Relaxed structures from a DFT study of Ru on Ga's site in GaSb (F-43m)

They can include metastable forms and reference structures, such as a clean host or a free molecule. Learned potentials proposed many of the starting structures, and made any amorphous part.

A periodic cell (Ga63RuSb64, charge +1), relaxed in r2SCAN+rVV10:
128
Lattice="-12.2093 0 12.2093 0 12.2093 12.2093 -12.2093 12.2093 0" pbc="T T T"
Ga -3.044 3.046 0.022
Ga -6.1 6.103 0.011
Ga -9.157 9.161 0.014
Ga -0.022 3.045 3.042
Ga -9.162 12.192 3.048
Ga -3.054 0.022 3.052
Ga -6.113 3.066 3.06
Ga -9.153 6.107 3.058
Ga -3.062 6.115 3.062
Ga -12.198 9.161 3.054
Ga -6.102 9.155 3.061
Sb -4.579 4.582 4.579
Sb -7.63 7.632 4.58
Sb -10.685 10.681 4.585
Sb -13.742 13.74 4.585
Ga -6.105 0.014 6.104
Ga -9.151 3.066 6.098
Ga -3.06 3.066 6.112
Ga -12.201 6.103 6.11
Ga -6.105 6.107 6.105
Ga -0.011 6.103 6.099
Ga -15.258 9.163 6.111
Ga -9.151 9.156 6.107
Ga -3.061 9.155 6.101
Ga -12.213 12.21 6.105
Ga -6.105 12.203 6.105
Ga -9.163 15.258 6.11
Sb -7.631 4.582 7.63
Sb -10.685 7.636 7.63
Sb -4.581 7.633 7.629
Sb -13.733 10.687 7.634
Sb -7.634 10.688 7.632
Sb -16.785 13.734 7.633
Sb -10.688 13.731 7.633
Sb -13.731 16.789 7.635
Ga -6.098 3.066 9.149
Ga -9.149 6.115 9.147
Ga -6.11 9.155 9.148
Ga -9.157 0.022 9.156
Ga -12.189 3.048 9.164
Ga -15.256 6.111 9.164
Ga -3.059 6.106 9.15
Ga -18.308 9.163 9.161
Ga -12.209 9.161 9.159
Ga -0.016 9.162 9.156
Ga -15.258 12.211 9.16
Ga -9.161 12.21 9.16
Ga -3.049 12.19 9.162
Ga -12.209 15.26 9.16
Ga -6.111 15.258 9.161
Ga -9.163 18.31 9.162
Sb -10.679 4.589 10.678
Sb -13.732 7.637 10.687
Sb -7.632 7.636 10.684
Sb -16.784 10.687 10.685
Sb -10.686 10.685 10.684
Sb -4.588 10.68 10.683
Sb -19.833 13.74 10.676
Sb -13.734 13.735 10.685
Sb -7.634 13.732 10.687
Sb -16.784 16.789 10.688
Sb -10.69 16.788 10.688
Sb -13.739 19.839 10.68
Ga -9.165 3.048 12.185
Ga -12.21 6.107 12.209
Ga -6.11 6.103 12.2
Ga -15.259 9.162 12.21
Ga -9.161 9.161 12.208
Ga -3.056 9.16 12.193
Ga -18.313 12.21 12.207
Ga -12.21 12.211 12.209
Ga -6.107 12.21 12.212
Ru -0.004 12.205 12.21
Ga -15.259 15.26 12.21
Ga -9.162 15.26 12.208
Ga -12.21 18.32 12.209
Sb -13.74 4.589 13.74
Sb -16.787 7.637 13.735
Sb -10.688 7.637 13.73
Sb -19.833 10.681 13.735
Sb -13.734 10.686 13.733
Sb -7.635 10.686 13.733
Sb -22.947 13.674 13.676
Sb -16.786 13.732 13.731
Sb -10.685 13.736 13.733
Sb -4.587 13.74 13.742
Sb -19.85 16.78 13.74
Sb -13.731 16.788 13.73
Sb -7.636 16.789 13.731
Sb -16.789 19.842 13.74
Sb -10.682 19.84 13.738
Sb -13.689 22.941 13.685
Ga -9.164 6.11 15.253
Ga -12.211 9.162 15.258
Ga -6.111 9.162 15.256
Ga -15.259 12.211 15.258
Ga -9.161 12.211 15.258
Ga -18.31 15.259 15.256
Ga -12.211 15.26 15.258
Ga -15.258 18.311 15.255
Sb -13.735 7.637 16.787
Sb -16.786 10.689 16.785
Sb -10.686 10.687 16.784
Sb -19.845 13.744 16.783
Sb -13.732 13.732 16.785
Sb -7.635 13.735 16.785
Sb -22.887 16.779 16.777
Sb -16.788 16.791 16.787
Sb -10.688 16.789 16.784
Sb -19.84 19.839 16.786
Sb -13.744 19.84 16.789
Sb -16.785 22.888 16.783
Ga -9.162 9.162 18.307
Ga -12.208 12.21 18.312
Ga -15.259 15.259 18.308
Ga -18.314 18.315 18.314
Sb -13.735 10.681 19.832
Sb -16.783 13.743 19.845
Sb -10.678 13.74 19.833
Sb -19.84 16.79 19.84
Sb -13.744 16.781 19.848
Sb -22.887 19.841 19.838
Sb -16.788 19.839 19.84
Sb -19.843 22.888 19.842
Sb -13.679 13.674 22.947
Sb -16.779 16.779 22.886
Sb -19.839 19.84 22.885
Sb -22.946 22.947 22.945

A periodic cell (Ga63RuSb64, charge -2, atomic moments summing to 0.7 μB), relaxed in r2SCAN+rVV10:
128
Lattice="-12.2093 0 12.2093 0 12.2093 12.2093 -12.2093 12.2093 0" pbc="T T T"
Sb -4.577 4.575 4.577
Sb -7.632 7.631 4.577
Sb -10.683 10.686 4.566
Sb -13.737 13.74 4.568
Ga -6.105 6.102 6.105
Ga -9.165 9.163 6.1
Ga -12.211 12.213 6.094
Ga -15.257 15.256 6.105
Sb -7.633 4.575 7.633
Sb -10.684 7.628 7.63
Sb -4.577 7.631 7.632
Sb -13.735 10.684 7.627
Sb -7.628 10.683 7.629
Sb -16.79 13.736 7.632
Sb -10.684 13.738 7.629
Sb -13.736 16.792 7.63
Ga -9.168 6.094 9.168
Ga -12.215 9.154 9.158
Ga -6.099 9.163 9.166
Ga -15.266 12.207 9.158
Ga -9.156 12.214 9.156
Ga -18.324 15.252 9.17
Ga -12.207 15.269 9.157
Ga -15.251 18.326 9.169
Sb -10.687 4.555 10.687
Sb -13.734 7.624 10.687
Sb -7.63 7.628 10.684
Sb -16.795 10.684 10.683
Sb -10.682 10.682 10.682
Sb -4.564 10.687 10.683
Sb -19.863 13.733 10.686
Sb -13.736 13.738 10.681
Sb -7.629 13.738 10.685
Sb -16.789 16.791 10.682
Sb -10.683 16.799 10.683
Sb -13.733 19.87 10.684
Ga -12.214 6.084 12.214
Ga -15.267 9.155 12.207
Ga -9.157 9.154 12.215
Ga -18.332 12.211 12.212
Ga -12.211 12.21 12.21
Ga -6.094 12.213 12.211
Ga -21.402 15.228 12.248
Ga -15.264 15.267 12.213
Ga -9.158 15.269 12.207
Ga -18.313 18.315 12.219
Ga -12.21 18.341 12.21
Ga -15.23 21.411 12.242
Sb -13.742 4.561 13.742
Sb -16.792 7.631 13.735
Sb -10.687 7.624 13.734
Sb -19.865 10.684 13.732
Sb -13.736 10.681 13.736
Sb -7.626 10.684 13.736
Sb -22.99 13.657 13.669
Sb -16.79 13.736 13.734
Sb -10.682 13.738 13.736
Sb -4.569 13.738 13.739
Sb -19.843 16.783 13.732
Sb -13.733 16.798 13.733
Sb -7.629 16.792 13.736
Sb -16.778 19.848 13.728
Sb -10.684 19.87 13.734
Sb -13.662 23 13.663
Ga -21.398 12.243 15.236
Ga -24.391 15.24 15.242
Ga -12.243 21.41 15.231
Ga -15.246 24.396 15.246
Ga -15.257 6.103 15.257
Ga -18.324 9.168 15.253
Ga -12.206 9.155 15.267
Ga -15.265 12.212 15.265
Ga -9.157 12.207 15.266
Ga -18.319 15.267 15.267
Ga -12.213 15.268 15.264
Ga -6.105 15.256 15.257
Ga -21.365 18.309 15.264
Ga -15.266 18.324 15.265
Ga -9.169 18.325 15.252
Ga -18.31 21.363 15.263
Sb -13.735 7.631 16.792
Sb -16.791 10.682 16.791
Sb -10.683 10.684 16.795
Sb -19.843 13.734 16.783
Sb -13.734 13.736 16.79
Sb -7.632 13.736 16.791
Sb -22.894 16.784 16.782
Sb -16.786 16.789 16.787
Sb -10.682 16.791 16.791
Sb -19.838 19.837 16.783
Sb -13.729 19.848 16.779
Sb -16.786 22.892 16.786
Ga -15.253 9.167 18.324
Ga -18.314 12.22 18.315
Ga -12.213 12.211 18.332
Ga -21.364 15.267 18.309
Ga -15.266 15.267 18.319
Ga -9.17 15.252 18.325
Ga -24.41 18.312 18.312
Ga -18.314 18.315 18.314
Ga -12.22 18.316 18.314
Ga -21.36 21.36 18.314
Ga -15.263 21.363 18.31
Ga -18.313 24.414 18.314
Sb -16.783 13.735 19.843
Sb -19.838 16.785 19.838
Sb -13.732 16.783 19.843
Sb -22.891 19.838 19.836
Sb -16.783 19.838 19.838
Sb -19.838 22.891 19.838
Sb -13.732 10.683 19.865
Sb -10.687 13.732 19.864
Ga -15.235 12.242 21.397
Ga -12.248 15.229 21.403
Ga -18.31 15.267 21.364
Ga -21.359 18.318 21.359
Ga -15.264 18.308 21.364
Ga -24.375 21.386 21.384
Ga -18.315 21.359 21.36
Ga -21.383 24.382 21.384
Sb -16.782 16.782 22.894
Sb -19.836 19.837 22.891
Sb -13.67 13.659 22.989
Sb -22.952 22.953 22.952
Ru -12.199 12.206 24.407
Ga -15.243 15.239 24.393
Ga -18.311 18.312 24.409
Ga -21.384 21.386 24.375

A periodic cell (Ga63RuSb64, atomic moments summing to 0.7 μB), relaxed in r2SCAN+rVV10:
128
Lattice="-12.2093 0 12.2093 0 12.2093 12.2093 -12.2093 12.2093 0" pbc="T T T"
Ru -0.011 0.02 0.012
Ga -3.038 0 3.039
Ga -3.048 6.099 3.05
Ga -12.209 9.174 3.04
Ga -9.162 12.209 3.048
Ga -12.201 15.245 3.042
Ga -6.104 3.056 3.051
Ga -9.156 6.109 3.053
Ga -6.102 9.154 3.054
Sb -4.578 4.58 4.579
Sb -7.631 7.634 4.579
Sb -10.681 10.683 4.578
Sb -13.733 13.735 4.577
Ga -6.104 0.007 6.106
Ga -9.157 3.057 6.104
Ga -3.05 3.056 6.105
Ga -12.209 6.109 6.104
Ga -6.105 6.107 6.105
Ga 0.001 6.11 6.109
Ga -15.259 9.162 6.106
Ga -9.157 9.155 6.108
Ga -3.054 9.155 6.103
Ga -12.206 12.211 6.103
Ga -6.105 12.207 6.106
Ga -9.156 15.265 6.109
Sb -7.631 4.58 7.632
Sb -10.684 7.629 7.633
Sb -4.579 7.633 7.631
Sb -13.731 10.686 7.632
Sb -7.63 10.685 7.63
Sb -16.785 13.739 7.633
Sb -10.682 13.737 7.632
Sb -13.732 16.791 7.633
Ga -9.171 0.003 9.172
Ga -6.104 3.057 9.159
Ga -15.264 6.107 9.156
Ga -9.16 6.1 9.162
Ga -3.052 6.109 9.158
Ga -18.314 9.163 9.16
Ga -12.209 9.157 9.16
Ga -6.106 9.156 9.157
Ga -15.26 12.211 9.16
Ga -9.156 12.213 9.156
Ga -3.047 12.21 9.162
Ga -12.207 15.265 9.16
Ga -6.108 15.265 9.158
Ga -9.161 18.321 9.162
Sb -10.684 4.568 10.686
Sb -13.735 7.629 10.684
Sb -7.63 7.631 10.684
Sb -16.786 10.687 10.688
Sb -10.682 10.686 10.682
Sb -4.575 10.683 10.682
Sb -19.841 13.737 10.685
Sb -13.734 13.738 10.685
Sb -7.631 13.737 10.683
Sb -16.786 16.791 10.686
Sb -10.685 16.792 10.686
Sb -13.735 19.847 10.684
Ga -18.317 6.11 12.209
Ga -12.21 6.098 12.21
Ga -6.102 6.11 12.209
Ga -21.387 9.182 12.211
Ga -15.26 9.157 12.211
Ga -9.159 9.157 12.21
Ga -3.038 9.174 12.211
Ga -18.317 12.211 12.214
Ga -12.209 12.211 12.21
Ga -6.101 12.212 12.207
Ga -21.37 15.252 12.215
Ga -15.26 15.265 12.213
Ga -9.158 15.265 12.207
Ga -12.209 18.323 12.211
Sb -13.732 4.567 13.735
Sb -16.786 7.628 13.736
Sb -10.684 7.628 13.735
Sb -19.841 10.682 13.739
Sb -13.737 10.685 13.737
Sb -7.631 10.687 13.731
Sb -22.935 13.68 13.679
Sb -16.787 13.737 13.736
Sb -10.684 13.739 13.734
Sb -4.575 13.736 13.734
Sb -19.838 16.787 13.739
Sb -13.733 16.792 13.734
Sb -7.631 16.791 13.733
Sb -16.781 19.849 13.737
Sb -10.682 19.847 13.737
Sb -13.674 22.951 13.676
Ga -12.209 9.157 15.261
Ga -6.104 9.163 15.261
Ga -15.263 12.212 15.263
Ga -9.159 12.211 15.26
Ga -18.311 15.265 15.263
Ga -12.212 15.265 15.261
Ga -21.364 18.315 15.265
Ga -15.258 18.32 15.259
Sb -13.735 7.63 16.788
Sb -16.788 10.685 16.789
Sb -10.687 10.687 16.788
Sb -19.842 13.741 16.786
Sb -13.736 13.737 16.787
Sb -7.632 13.738 16.786
Sb -22.889 16.785 16.787
Sb -16.786 16.793 16.785
Sb -10.686 16.792 16.787
Sb -19.838 19.844 16.791
Sb -13.735 19.849 16.782
Sb -16.784 22.893 16.786
Ga -9.159 9.163 18.316
Ga -12.213 12.212 18.318
Ga -15.262 15.265 18.311
Ga -18.313 18.316 18.315
Sb -13.738 10.683 19.842
Sb -16.786 13.742 19.842
Sb -10.684 13.738 19.842
Sb -19.842 16.794 19.843
Sb -13.739 16.787 19.84
Sb -16.79 19.845 19.839
Sb -19.845 22.895 19.846
Sb -22.893 19.855 19.852
Ga -12.209 9.181 21.388
Ga -12.214 15.252 21.372
Sb -13.678 13.68 22.935
Sb -16.786 16.786 22.89
Sb -19.851 19.856 22.895
Sb -22.962 22.975 22.964
Ga -15.249 15.246 24.411

A periodic cell (Ga26RuSb27, charge +1), relaxed in HSE06:
54
Lattice="9.157 0 -9.157 0 9.157 -9.157 9.157 9.157 0" pbc="T T T"
Sb 10.57 10.583 -16.905
Sb 13.71 13.705 -16.799
Sb 16.781 16.81 -16.8
Ga 12.184 9.17 -15.289
Sb 10.669 13.707 -13.758
Sb 10.683 7.642 -13.742
Sb 7.628 10.68 -13.725
Sb 13.725 10.696 -13.745
Sb 16.778 13.709 -13.733
Sb 13.725 16.754 -13.744
Ga 9.152 9.145 -12.208
Ga 15.266 9.169 -12.202
Ga 12.19 12.198 -12.212
Ga 15.264 15.247 -12.205
Sb 10.681 4.59 -10.695
Sb 7.626 7.623 -10.688
Sb 13.721 7.641 -10.697
Sb 4.593 10.678 -10.688
Sb 10.67 10.679 -10.688
Sb 7.63 13.735 -10.686
Sb 13.737 13.708 -10.692
Sb 10.673 16.811 -10.683
Sb 16.87 10.603 -10.594
Ga 9.149 6.099 -9.164
Ga 6.108 9.145 -9.162
Ga 12.19 9.146 -9.165
Ga 9.149 12.201 -9.165
Ru 9.135 18.189 -9.176
Ga 6.111 3.038 -9.123
Ga 3.06 6.103 -9.133
Sb 7.62 4.59 -7.631
Sb 4.577 7.641 -7.63
Sb 10.671 7.623 -7.641
Sb 7.627 10.678 -7.642
Sb 13.704 10.681 -7.641
Sb 10.666 13.735 -7.644
Ga 6.074 0.049 -6.09
Ga 9.12 3.025 -6.138
Ga 0.015 6.104 -6.096
Ga 6.089 6.109 -6.099
Ga 12.188 6.085 -6.124
Ga 9.147 9.146 -6.12
Ga 6.103 12.198 -6.121
Ga 12.197 12.227 -6.112
Sb 4.571 4.576 -4.585
Sb 7.617 7.641 -4.587
Sb 10.67 10.682 -4.605
Ga 3.065 0.048 -3.08
Ga 6.102 3.067 -3.058
Ga 3.055 6.109 -3.07
Ga 9.129 6.103 -3.075
Ga 0.026 3.037 -3.041
Ga 3.023 3.026 -0.045
Ga 6.08 6.101 -0.034

A periodic cell (Ga26RuSb27, charge -1), relaxed in HSE06:
54
Lattice="9.157 0 -9.157 0 9.157 -9.157 9.157 9.157 0" pbc="T T T"
Ga 15.317 15.343 -18.283
Ga 12.2 12.143 -18.239
Sb 16.948 16.973 -16.952
Sb 13.748 13.766 -16.805
Sb 10.77 10.506 -16.683
Ga 9.232 12.151 -15.256
Ga 15.267 12.239 -15.269
Ga 18.283 15.34 -15.316
Ga 12.225 15.266 -15.249
Sb 10.694 7.601 -13.714
Sb 7.644 10.689 -13.722
Sb 13.729 10.734 -13.741
Sb 10.673 13.77 -13.717
Sb 16.803 13.761 -13.745
Sb 13.737 16.832 -13.733
Ga 9.166 9.143 -12.201
Ga 18.247 12.135 -12.2
Ga 6.121 12.216 -12.189
Ga 12.204 12.239 -12.2
Ga 9.191 15.343 -12.157
Ga 15.25 15.264 -12.219
Sb 16.705 10.466 -10.78
Sb 10.664 4.482 -10.665
Sb 7.642 7.608 -10.673
Sb 13.711 7.6 -10.698
Sb 4.588 10.687 -10.666
Sb 10.679 10.697 -10.679
Sb 7.631 13.779 -10.684
Sb 13.731 13.758 -10.661
Sb 10.518 16.972 -10.524
Ru 9.16 0.29 -9.155
Ga 9.158 6.045 -9.155
Ga 12.202 9.141 -9.165
Ga 15.282 12.129 -9.221
Ga 9.154 12.239 -9.158
Ga 12.152 15.339 -9.183
Ga 6.113 9.141 -9.148
Sb 7.651 4.482 -7.646
Sb 4.6 7.601 -7.619
Sb 10.673 7.609 -7.638
Sb 7.632 10.696 -7.635
Sb 13.724 10.683 -7.642
Sb 10.681 13.772 -7.629
Ga 6.155 0.02 -6.15
Ga 6.133 6.036 -6.135
Ga 9.147 9.143 -6.111
Ga 12.195 12.216 -6.12
Ga 3.151 9.105 -6.006
Sb 4.578 4.558 -4.578
Sb 7.614 7.602 -4.601
Sb 10.673 10.684 -4.592
Ga 5.994 9.106 -3.161
Ga 3.006 0.02 -3.003
Ga 3.021 6.036 -3.024

A periodic cell (Ga26RuSb27, charge -2, net moment 1 μB), relaxed in HSE06:
54
Lattice="9.157 0 -9.157 0 9.157 -9.157 9.157 9.157 0" pbc="T T T"
Ga 15.319 15.309 -18.258
Ga 12.201 12.164 -18.222
Sb 16.975 16.906 -16.968
Sb 13.74 13.763 -16.788
Sb 10.724 10.58 -16.72
Ga 18.263 15.305 -15.312
Ga 15.346 18.297 -15.34
Ga 9.236 12.174 -15.25
Ga 15.248 12.226 -15.25
Ga 12.231 15.27 -15.235
Sb 10.687 7.596 -13.734
Sb 7.643 10.682 -13.735
Sb 13.73 10.691 -13.734
Sb 10.683 13.763 -13.72
Sb 16.785 13.764 -13.739
Sb 13.733 16.862 -13.73
Ga 12.181 6.059 -12.176
Ga 9.168 9.139 -12.208
Ga 6.113 12.191 -12.188
Ga 12.22 12.226 -12.212
Ga 18.225 12.165 -12.201
Ga 9.209 15.306 -12.151
Ga 15.235 15.271 -12.223
Ga 12.119 18.296 -12.12
Sb 10.669 4.493 -10.669
Sb 7.635 7.611 -10.672
Sb 13.741 7.597 -10.686
Sb 16.753 10.549 -10.726
Sb 4.564 10.679 -10.66
Sb 10.686 10.69 -10.68
Sb 7.623 13.759 -10.686
Sb 13.726 13.763 -10.667
Sb 10.484 16.908 -10.495
Ga 9.156 6.045 -9.152
Ga 12.214 9.135 -9.163
Ga 9.155 12.23 -9.152
Ga 15.273 12.157 -9.237
Ga 12.144 15.311 -9.197
Ru 9.163 0.231 -9.141
Ga 6.098 9.137 -9.14
Sb 7.638 4.496 -7.636
Sb 4.571 7.598 -7.618
Sb 10.674 7.609 -7.632
Sb 7.626 10.689 -7.622
Sb 13.743 10.68 -7.644
Sb 10.69 13.752 -7.616
Ga 6.128 6.058 -6.124
Ga 3.093 9.144 -6.053
Ga 9.143 9.136 -6.091
Ga 12.2 12.19 -6.108
Sb 4.576 4.558 -4.57
Sb 7.62 7.596 -4.567
Sb 10.663 10.683 -4.565
Ga 6.056 9.148 -3.095

A periodic cell (Ga26RuSb27, charge -3), relaxed in HSE06:
54
Lattice="9.157 0 -9.157 0 9.157 -9.157 9.157 9.157 0" pbc="T T T"
Ga 12.205 12.188 -18.223
Ga 15.342 15.307 -18.245
Sb 17.024 16.895 -17.001
Sb 10.673 10.609 -16.799
Sb 13.747 13.772 -16.793
Ga 15.385 18.284 -15.382
Ga 12.209 9.203 -15.267
Ga 9.261 12.195 -15.278
Ga 18.256 15.296 -15.328
Ga 15.241 12.226 -15.246
Ga 12.252 15.284 -15.24
Sb 10.694 7.606 -13.771
Sb 7.654 10.699 -13.767
Sb 13.742 10.674 -13.741
Sb 10.704 13.769 -13.744
Sb 16.778 13.778 -13.748
Sb 13.743 16.905 -13.748
Ga 12.196 6.095 -12.187
Ga 9.176 9.148 -12.239
Ga 15.275 9.2 -12.213
Ga 6.121 12.197 -12.206
Ga 12.239 12.226 -12.24
Ga 18.224 12.199 -12.219
Ga 9.239 15.296 -12.159
Ga 15.232 15.291 -12.25
Ga 12.104 18.285 -12.112
Sb 10.683 4.519 -10.685
Sb 7.639 7.628 -10.69
Sb 13.78 7.609 -10.691
Sb 16.819 10.607 -10.694
Sb 4.56 10.694 -10.674
Sb 10.698 10.693 -10.697
Sb 7.63 13.767 -10.7
Sb 13.736 13.779 -10.7
Sb 10.471 16.895 -10.489
Ga 15.281 12.188 -9.274
Ru 9.167 0.201 -9.168
Ga 9.161 6.061 -9.163
Ga 6.089 9.145 -9.15
Ga 12.241 9.145 -9.176
Ga 9.166 12.238 -9.162
Ga 12.146 15.306 -9.233
Sb 13.775 10.696 -7.661
Sb 7.638 4.516 -7.646
Sb 4.548 7.61 -7.633
Sb 10.688 7.625 -7.642
Sb 7.628 10.695 -7.63
Sb 10.706 13.761 -7.624
Ga 6.136 6.097 -6.138
Ga 9.15 9.144 -6.091
Ga 12.217 12.191 -6.121
Sb 4.588 4.58 -4.586
Sb 7.635 7.607 -4.551
Sb 10.672 10.699 -4.566

A periodic cell (Ga26RuSb27, charge -1, net moment 2 μB), relaxed in HSE06:
54
Lattice="9.157 0 -9.157 0 9.157 -9.157 9.157 9.157 0" pbc="T T T"
Ga 12.185 12.201 -18.276
Sb 16.887 16.772 -16.874
Sb 10.628 10.636 -16.832
Sb 13.727 13.739 -16.788
Ga 12.188 9.212 -15.281
Ga 9.193 12.207 -15.28
Ga 15.252 12.213 -15.255
Ga 12.219 15.269 -15.253
Ga 15.323 18.305 -15.318
Sb 10.692 7.638 -13.752
Sb 7.643 10.69 -13.752
Sb 13.733 10.68 -13.737
Sb 10.686 13.74 -13.742
Sb 16.781 13.743 -13.731
Sb 13.732 16.831 -13.736
Ga 12.212 6.121 -12.203
Ga 9.16 9.151 -12.22
Ga 15.282 9.213 -12.191
Ga 6.101 12.192 -12.212
Ga 12.217 12.212 -12.217
Ga 18.282 12.216 -12.194
Ga 9.167 15.255 -12.203
Ga 15.25 15.273 -12.217
Ga 12.148 18.307 -12.149
Sb 10.69 4.576 -10.687
Sb 7.632 7.633 -10.681
Sb 13.76 7.639 -10.688
Sb 4.559 10.69 -10.67
Sb 10.687 10.682 -10.687
Sb 7.622 13.726 -10.691
Sb 13.739 13.743 -10.684
Sb 16.837 10.648 -10.646
Sb 10.587 16.774 -10.592
Ga 9.158 6.093 -9.155
Ga 6.093 9.152 -9.153
Ga 12.223 9.151 -9.159
Ga 9.158 12.208 -9.155
Ga 15.282 12.209 -9.189
Ga 12.199 15.26 -9.158
Ga 6.117 15.259 -9.146
Sb 7.626 4.576 -7.624
Sb 4.56 7.639 -7.621
Sb 10.682 7.634 -7.631
Sb 7.626 10.683 -7.626
Sb 13.756 10.687 -7.642
Sb 10.693 13.722 -7.618
Ga 3.064 3.035 -6.096
Ga 6.108 6.119 -6.103
Ga 9.154 9.153 -6.091
Ga 9.154 15.255 -6.106
Sb 4.58 4.583 -4.575
Sb 7.625 7.638 -4.556
Sb 10.672 10.692 -4.561
Ru 9.148 9.149 -0.006

A periodic cell (Ga26RuSb27, charge +1), relaxed in DD-RSH-CAM:
54
Lattice="9.157 0 -9.157 0 9.157 -9.157 9.157 9.157 0" pbc="T T T"
Sb 10.553 10.569 -16.923
Sb 13.711 13.704 -16.803
Sb 16.782 16.819 -16.801
Ga 12.177 9.18 -15.297
Sb 10.665 13.706 -13.758
Sb 10.686 7.644 -13.744
Sb 7.631 10.682 -13.725
Sb 13.725 10.693 -13.745
Sb 16.781 13.708 -13.733
Sb 13.724 16.753 -13.745
Ga 9.153 9.144 -12.209
Ga 15.273 9.179 -12.195
Ga 12.191 12.199 -12.213
Ga 15.265 15.246 -12.204
Sb 10.681 4.588 -10.695
Sb 7.627 7.623 -10.688
Sb 13.724 7.643 -10.699
Sb 4.592 10.68 -10.685
Sb 10.67 10.678 -10.688
Sb 7.631 13.738 -10.685
Sb 13.736 13.707 -10.689
Sb 10.672 16.82 -10.682
Sb 16.886 10.591 -10.578
Ga 9.15 6.097 -9.164
Ga 6.107 9.144 -9.161
Ga 12.191 9.146 -9.166
Ga 9.148 12.201 -9.165
Ru 9.133 18.169 -9.178
Ga 6.117 3.034 -9.128
Ga 3.058 6.108 -9.135
Sb 7.62 4.588 -7.63
Sb 4.574 7.644 -7.627
Sb 10.671 7.622 -7.641
Sb 7.627 10.678 -7.642
Sb 13.704 10.683 -7.643
Sb 10.665 13.737 -7.645
Ga 6.073 0.051 -6.089
Ga 9.126 3.02 -6.145
Ga 0.013 6.109 -6.098
Ga 6.09 6.11 -6.099
Ga 12.188 6.083 -6.125
Ga 9.146 9.145 -6.119
Ga 6.103 12.198 -6.121
Ga 12.195 12.227 -6.114
Sb 4.571 4.576 -4.585
Sb 7.614 7.644 -4.584
Sb 10.668 10.683 -4.604
Ga 3.066 0.05 -3.081
Ga 6.104 3.067 -3.056
Ga 3.055 6.11 -3.07
Ga 9.132 6.108 -3.072
Ga 0.02 3.032 -3.034
Ga 3.016 3.021 -0.039
Ga 6.083 6.106 -0.031

A periodic cell (Ga26RuSb27, net moment 1 μB), relaxed in DD-RSH-CAM:
54
Lattice="9.157 0 -9.157 0 9.157 -9.157 9.157 9.157 0" pbc="T T T"
Ga 12.193 12.17 -18.283
Sb 16.843 16.874 -16.855
Sb 10.678 10.557 -16.784
Sb 13.737 13.741 -16.797
Ga 9.158 6.147 -15.274
Ga 9.191 12.174 -15.272
Ga 12.212 15.26 -15.26
Ga 12.245 9.162 -15.226
Sb 10.697 7.633 -13.724
Sb 7.643 10.695 -13.72
Sb 13.734 10.717 -13.736
Sb 10.678 13.743 -13.731
Sb 16.797 13.739 -13.737
Sb 13.736 16.8 -13.734
Ga 6.104 6.102 -12.207
Ga 9.161 9.148 -12.202
Ga 6.115 12.226 -12.198
Ga 12.203 12.22 -12.201
Sb 10.679 4.539 -10.674
Sb 7.638 7.619 -10.676
Sb 13.721 7.629 -10.697
Sb 16.79 10.538 -10.686
Sb 4.595 10.694 -10.669
Sb 10.68 10.689 -10.68
Sb 13.734 13.738 -10.669
Sb 7.636 13.762 -10.68
Sb 10.615 16.873 -10.629
Ru 9.156 0.032 -9.159
Ga 9.158 6.074 -9.155
Ga 15.272 6.142 -9.158
Ga 6.113 9.147 -9.153
Ga 12.202 9.146 -9.161
Ga 9.155 12.22 -9.158
Ga 15.284 12.168 -9.17
Ga 3.037 6.149 -9.149
Sb 7.641 4.539 -7.631
Sb 4.592 7.633 -7.616
Sb 10.676 7.62 -7.636
Sb 7.634 10.689 -7.633
Sb 13.717 10.691 -7.639
Sb 10.676 13.758 -7.635
Ga 6.114 0.048 -6.11
Ga 3.044 3.072 -6.111
Ga 6.116 6.081 -6.113
Ga 9.152 9.147 -6.109
Ga 6.111 12.22 -6.111
Sb 4.58 4.576 -4.577
Sb 7.617 7.629 -4.588
Sb 10.674 10.692 -4.595
Ga 6.062 9.155 -3.094
Ga 3.046 0.048 -3.042
Ga 3.04 6.081 -3.043
Ga 9.161 6.14 -3.045
Ga 9.138 12.171 -3.033

A periodic cell (Ga26RuSb27, charge -1), relaxed in DD-RSH-CAM:
54
Lattice="9.157 0 -9.157 0 9.157 -9.157 9.157 9.157 0" pbc="T T T"
Ga 15.321 15.348 -18.277
Ga 12.195 12.137 -18.234
Sb 16.96 16.986 -16.964
Sb 13.747 13.767 -16.81
Sb 10.772 10.495 -16.681
Ga 9.238 12.145 -15.261
Ga 15.27 12.244 -15.272
Ga 18.277 15.345 -15.321
Ga 12.225 15.267 -15.249
Sb 10.692 7.598 -13.714
Sb 7.643 10.689 -13.725
Sb 13.728 10.743 -13.742
Sb 10.668 13.772 -13.718
Sb 16.808 13.762 -13.744
Sb 13.737 16.837 -13.733
Ga 9.165 9.143 -12.203
Ga 18.241 12.129 -12.194
Ga 6.122 12.216 -12.188
Ga 12.202 12.244 -12.197
Ga 9.197 15.349 -12.151
Ga 15.249 15.264 -12.219
Sb 16.703 10.452 -10.782
Sb 10.662 4.475 -10.664
Sb 7.642 7.608 -10.673
Sb 13.711 7.597 -10.697
Sb 4.585 10.687 -10.667
Sb 10.678 10.696 -10.678
Sb 7.631 13.783 -10.684
Sb 13.732 13.759 -10.656
Sb 10.507 16.985 -10.511
Ru 9.161 0.309 -9.154
Ga 9.158 6.043 -9.155
Ga 12.204 9.141 -9.164
Ga 15.288 12.122 -9.228
Ga 9.154 12.241 -9.159
Ga 12.147 15.344 -9.188
Ga 6.111 9.142 -9.149
Sb 7.652 4.475 -7.647
Sb 4.601 7.597 -7.621
Sb 10.672 7.608 -7.639
Sb 7.633 10.696 -7.636
Sb 13.727 10.684 -7.641
Sb 10.681 13.776 -7.63
Ga 6.161 0.014 -6.156
Ga 6.136 6.033 -6.137
Ga 9.148 9.143 -6.109
Ga 12.195 12.216 -6.121
Ga 3.156 9.1 -6.001
Sb 4.579 4.56 -4.578
Sb 7.616 7.598 -4.601
Sb 10.674 10.685 -4.589
Ga 5.987 9.102 -3.168
Ga 3 0.014 -2.997
Ga 3.018 6.033 -3.021
